Relaxed structures: Co2GeSi

Films of Co2GeSi with (100) faces were cut to different thicknesses. Each has the bulk's composition, and bare surfaces. The in-plane lattice was held at the bulk's, and all atoms relaxed.

The (100) surface of Co2GeSi (P21), 4.5 Å film, relaxed in PBE (VASP):
8
Lattice="4.5443 0 0 0 4.5304 0 0 0 16.2113" pbc="T T F"
Ge 1.776 0.734 6.536
Co 4.067 1.574 6.762
Si 4.12 3.802 7.322
Co 1.846 2.95 7.439
Co 2.748 0.685 8.772
Si 0.474 1.537 8.889
Co 0.527 3.839 9.45
Ge 2.817 2.999 9.676
